Relaxed structures: RuO2

In RuO2, every O atom was replaced by S or Se. Each began in the structure of RuO2, and the atoms and the lattice relaxed within its symmetry.

RuO2 (P42/mnm), relaxed in vdW-DF2 (SIESTA):
{"group": "P4_2/mnm", "cell": {"a": 4.618, "c": 3.206}, "sites": [["O", "4f", 0.1946, 0.8054, 0.5], ["Ru", "2a", 0, 0, 0]]}

RuS2 (P42/mnm), unstable to distortion according to a learned potential, relaxed in PBEsol (VASP):
{"group": "P4_2/mnm", "cell": {"a": 5.28, "c": 3.633}, "sites": [["Ru", "2a", 0, 0, 0], ["S", "4f", 0.1919, 0.8081, 0.5]]}

RuSe2 (P42/mnm), unstable to distortion according to a learned potential, relaxed in PBEsol (VASP):
{"group": "P4_2/mnm", "cell": {"a": 5.575, "c": 3.825}, "sites": [["Ru", "2a", 0, 0, 0], ["Se", "4f", 0.1925, 0.8075, 0.5]]}

RuSe2 (P42/mnm), unstable to distortion according to a learned potential, relaxed in vdW-DF2 (SIESTA):
{"group": "P4_2/mnm", "cell": {"a": 5.953, "c": 3.989}, "sites": [["Ru", "2a", 0, 0, 0], ["Se", "4f", 0.1947, 0.8053, 0.5]]}
